Relaxed structures: HfZrGe2O8

In HfZrGe2O8, one Ge atom in 6 (site 1 of 2) was replaced by Al or Sb. All runs used one cell of 36 atoms, in which the atoms and the lattice relaxed.

Al substituting for Ge (site 1 of 2) in HfZrGe2O8 (I-4m2), 1 in 6, spin-polarized, relaxed in PBEsol (VASP):
{"group": "I-4m2", "cell": {"a": 6.668, "c": 18.793}, "sites": [["Al", "2d", 0, 0.5, 0.75], ["Ge", "2a", 0, 0, 0], ["Ge", "4e", 0, 0, 0.3325], ["Ge", "4f", 0, 0.5, 0.0824], ["Hf", "2c", 0, 0.5, 0.25], ["Hf", "4f", 0, 0.5, 0.5864], ["O", "8i", 0, 0.188, 0.6025], ["O", "8i", 0, 0.1892, 0.9357], ["O", "8i", 0, 0.1896, 0.2683], ["O", "8i", 0, 0.3128, 0.8152], ["O", "8i", 0, 0.3128, 0.4826], ["O", "8i", 0, 0.3141, 0.1483], ["Zr", "2b", 0, 0, 0.5], ["Zr", "4e", 0, 0, 0.1657]]}

Sb substituting for Ge (site 1 of 2) in HfZrGe2O8 (I-4m2), 1 in 6, spin-polarized, relaxed in PBEsol (VASP):
{"group": "I-4m2", "cell": {"a": 6.699, "c": 19.122}, "sites": [["Ge", "2a", 0, 0, 0], ["Ge", "4e", 0, 0, 0.3336], ["Ge", "4f", 0, 0.5, 0.0838], ["Hf", "2c", 0, 0.5, 0.25], ["Hf", "4f", 0, 0.5, 0.5794], ["O", "8i", 0, 0.1873, 0.601], ["O", "8i", 0, 0.1879, 0.2686], ["O", "8i", 0, 0.1885, 0.9376], ["O", "8i", 0, 0.3062, 0.8255], ["O", "8i", 0, 0.3142, 0.4814], ["O", "8i", 0, 0.3145, 0.1485], ["Sb", "2d", 0, 0.5, 0.75], ["Zr", "2b", 0, 0, 0.5], ["Zr", "4e", 0, 0, 0.1618]]}
